Relaxed structures: HfTa2SnSe8

One point defect at a time was put into HfTa2SnSe8: Ta-on-Se antisite (next to 1 Sn and 2 Ta); Ta vacancy; Ta interstitial. The perfect cell has 36 atoms. Its lattice was held, and the atoms relaxed.

A neutral Ta-on-Se antisite (next to 1 Sn and 2 Ta) in HfTa2SnSe8 (P2/m), 36-atom cell, relaxed in r2SCAN+D3(BJ):
36
Lattice="-8.918 0 0.2198 0.4456 0 -9.0981 0 -10.9429 0" pbc="T T T"
Hf -8.369 -7.259 -8.864
Hf -8.369 -3.684 -8.864
Se -2.103 -7.343 -8.694
Se -2.103 -3.6 -8.694
Se -2.184 0 -8.647
Se -8.071 -9.148 -7.048
Se -8.081 -5.471 -6.975
Se -8.071 -1.795 -7.048
Ta -1.816 -5.471 -6.914
Ta -1.791 -9.089 -6.792
Ta -1.791 -1.854 -6.792
Se -4.259 -5.471 -6.584
Se -4.207 -9.247 -6.411
Se -4.207 -1.696 -6.411
Se -1.396 -7.26 -5.044
Se -1.396 -3.683 -5.044
Se -1.096 0 -4.965
Sn -4.112 -7.296 -4.475
Sn -4.112 -3.647 -4.475
Sn -5.476 0 -4.234
Se -6.917 -7.195 -4.015
Se -6.917 -3.748 -4.015
Ta -8.122 0 -2.963
Se -4.139 -9.231 -2.524
Se -4.139 -1.712 -2.524
Se -4.045 -5.471 -2.343
Ta -6.521 -8.702 -2.078
Ta -6.521 -2.241 -2.078
Se -0.32 -8.993 -1.97
Ta -6.529 -5.471 -2.048
Se -0.32 -1.95 -1.97
Se -0.264 -5.471 -1.894
Se -6.496 0 -0.655
Se -6.207 -7.217 -0.083
Se -6.207 -3.726 -0.083
Hf -0.063 0 -0.03

A neutral Ta-on-Se antisite (next to 1 Sn and 2 Ta) in HfTa2SnSe8 (P2/m), 36-atom cell, relaxed in rVV10:
36
Lattice="-9.0157 0 0.3535 0.5839 0 -9.2184 0 -11.1393 0" pbc="T T T"
Hf 0.546 0 -9.092
Se -1.949 -7.459 -8.828
Hf -8.27 -7.348 -8.819
Hf -8.27 -3.792 -8.819
Se -1.949 -3.68 -8.828
Se -2.045 0 -8.791
Se -7.988 -9.286 -6.966
Ta -1.756 -5.57 -6.97
Se -7.988 -1.853 -6.966
Ta -1.732 -9.209 -6.879
Se -7.988 -5.57 -6.903
Ta -1.732 -1.931 -6.879
Se -4.19 -5.57 -6.725
Se -4.132 -9.414 -6.606
Se -4.132 -1.725 -6.606
Se -1.285 -7.386 -5.1
Se -1.285 -3.753 -5.1
Se -1.046 0 -5.039
Sn -4.102 -7.463 -4.486
Sn -4.102 -3.676 -4.486
Sn -5.729 0 -4.251
Se -6.991 -7.307 -3.934
Se -6.991 -3.833 -3.934
Ta -8.308 0 -2.784
Se -4.203 -9.45 -2.469
Se -4.203 -1.69 -2.469
Se -4.026 -5.57 -2.228
Se -0.348 -9.135 -1.965
Ta -6.572 -8.867 -1.997
Ta -6.496 -5.57 -1.962
Ta -6.572 -2.272 -1.997
Se -0.348 -2.004 -1.965
Se -0.225 -5.57 -1.902
Se -6.585 0 -0.535
Se -6.207 -7.378 0.028
Se -6.207 -3.762 0.028

A neutral Ta vacancy in HfTa2SnSe8 (P2/m), 36-atom cell, relaxed in r2SCAN+D3(BJ):
35
Lattice="-8.918 0 0.2198 0.4456 0 -9.0981 0 -10.9429 0" pbc="T T T"
Hf 0.379 -10.865 -8.989
Hf 0.379 -7.323 -9.007
Hf 0.322 -3.63 -9.011
Se -2.181 -7.186 -8.712
Se -2.185 -0.038 -8.687
Se -2.194 -3.616 -8.583
Se -8.056 -9.096 -7.04
Se -8.164 -5.457 -6.951
Se -8.172 -1.81 -6.946
Ta -1.897 -5.664 -6.803
Ta -1.898 -1.583 -6.8
Se -4.425 -5.54 -6.448
Se -4.428 -1.713 -6.445
Se -4.657 -9.098 -6.114
Se -1.538 -3.631 -5.1
Se -1.358 -7.225 -4.952
Se -1.366 -0.048 -4.925
Sn -4.146 -3.618 -4.513
Sn -3.897 -10.866 -4.408
Sn -3.887 -7.321 -4.425
Se -7.021 -10.937 -3.872
Se -7.041 -7.302 -3.854
Se -6.968 -3.634 -3.899
Se -4.134 -5.462 -2.538
Se -4.125 -1.799 -2.537
Se -4.114 -9.097 -2.366
Ta -6.736 -9.282 -2.133
Ta -6.795 -5.654 -2.073
Ta -6.796 -1.965 -2.057
Se -0.347 -9.128 -1.878
Se -0.35 -5.454 -1.892
Se -0.35 -1.848 -1.898
Se -6.294 -10.939 -0.267
Se -6.277 -7.248 -0.245
Se -6.294 -3.616 -0.25

A neutral Ta vacancy in HfTa2SnSe8 (P2/m), 36-atom cell, relaxed in rVV10:
35
Lattice="-9.0157 0 0.3535 0.5839 0 -9.2184 0 -11.1393 0" pbc="T T T"
Hf 0.516 -11.071 -9.093
Hf 0.519 -7.426 -9.119
Hf 0.473 -3.685 -9.108
Se -2.071 -7.317 -8.859
Se -2.076 -0.004 -8.812
Se -2.1 -3.673 -8.729
Se -8.021 -9.248 -6.989
Ta -1.901 -5.748 -6.903
Se -8.113 -5.551 -6.916
Se -8.124 -1.833 -6.907
Ta -1.91 -1.621 -6.899
Se -4.39 -5.712 -6.563
Se -4.396 -1.672 -6.558
Se -4.68 -9.274 -6.068
Se -1.444 -3.695 -5.204
Se -1.248 -7.369 -5.064
Se -1.255 -0.047 -5.014
Sn -4.135 -3.68 -4.537
Sn -3.791 -11.042 -4.301
Sn -3.787 -7.468 -4.337
Se -7.061 -11.137 -3.805
Se -7.078 -7.436 -3.789
Se -7.075 -3.705 -3.836
Se -4.138 -5.54 -2.449
Se -4.13 -1.856 -2.443
Se -4.104 -9.259 -2.235
Ta -6.805 -9.472 -2.022
Ta -6.837 -5.778 -1.984
Ta -6.847 -2.034 -1.994
Se -0.336 -9.29 -1.91
Se -0.336 -5.548 -1.923
Se -0.342 -1.876 -1.918
Se -6.34 -11.125 -0.141
Se -6.321 -7.389 -0.122
Se -6.329 -3.678 -0.137

A neutral Ta interstitial in HfTa2SnSe8 (P2/m), 36-atom cell, relaxed in r2SCAN+D3(BJ):
37
Lattice="-8.918 0 0.2198 0.4456 0 -9.0981 0 -10.9429 0" pbc="T T T"
Se -2.449 0 -8.933
Se -2.205 -7.313 -8.751
Se -2.205 -3.63 -8.751
Ta 0.125 0 -8.826
Ta -1.719 -9.319 -7.139
Se -8.17 -5.471 -7.064
Ta -1.719 -1.624 -7.139
Se -8.081 -9.063 -6.927
Se -8.081 -1.879 -6.927
Ta -1.882 -5.471 -6.793
Se -4.387 -9.104 -6.724
Se -4.387 -1.839 -6.724
Se -4.398 -5.471 -6.647
Hf -6.137 0 -6.536
Se -1.588 -7.358 -5.173
Se -1.588 -3.584 -5.173
Se -1.542 0 -5.135
Sn -4.323 -7.277 -4.569
Sn -4.323 -3.666 -4.569
Sn -4.076 0 -4.236
Se -7.099 -7.276 -3.901
Se -7.099 -3.667 -3.901
Se -7.06 0 -3.933
Se -4.221 -9.07 -2.393
Se -4.206 -5.471 -2.444
Se -4.221 -1.873 -2.393
Ta -6.756 -9.025 -2.082
Ta -6.661 -5.471 -2.089
Ta -6.756 -1.918 -2.082
Se -0.399 -5.471 -1.943
Se -0.39 -9.218 -1.843
Se -0.39 -1.725 -1.843
Se -6.347 -7.306 -0.241
Se -6.347 -3.636 -0.241
Se -6.544 0 -0.235
Hf -0.095 -7.294 -0.083
Hf -0.095 -3.649 -0.083

A neutral Ta interstitial in HfTa2SnSe8 (P2/m), 36-atom cell, relaxed in rVV10:
37
Lattice="-9.0157 0 0.3535 0.5839 0 -9.2184 0 -11.1393 0" pbc="T T T"
Se -2.371 0 -9.018
Ta 0.26 0 -8.953
Se -2.124 -7.454 -8.838
Se -2.124 -3.685 -8.838
Ta -1.622 -9.487 -7.206
Ta -1.622 -1.652 -7.206
Se -8.139 -5.57 -7.052
Se -8.05 -9.213 -6.905
Se -8.05 -1.926 -6.905
Se -4.325 -9.267 -6.772
Ta -1.8 -5.57 -6.814
Se -4.325 -1.872 -6.772
Se -4.334 -5.57 -6.744
Hf -6.077 0 -6.569
Se -1.469 -7.487 -5.204
Se -1.469 -3.652 -5.204
Se -1.393 0 -5.186
Sn -4.306 -7.403 -4.567
Sn -4.306 -3.737 -4.567
Sn -3.999 0 -4.15
Se -7.174 -7.392 -3.852
Se -7.174 -3.747 -3.852
Se -7.061 0 -3.913
Se -4.222 -5.57 -2.285
Se -4.24 -9.206 -2.249
Se -4.24 -1.933 -2.249
Ta -6.783 -9.158 -2.034
Ta -6.675 -5.57 -2.009
Se -0.43 -5.57 -2.002
Ta -6.783 -1.982 -2.034
Se -0.387 -9.392 -1.878
Se -0.387 -1.747 -1.878
Se -6.634 0 -0.157
Se -6.434 -7.435 -0.126
Hf -0.134 -7.411 -0.123
Se -6.434 -3.704 -0.126
Hf -0.134 -3.728 -0.123
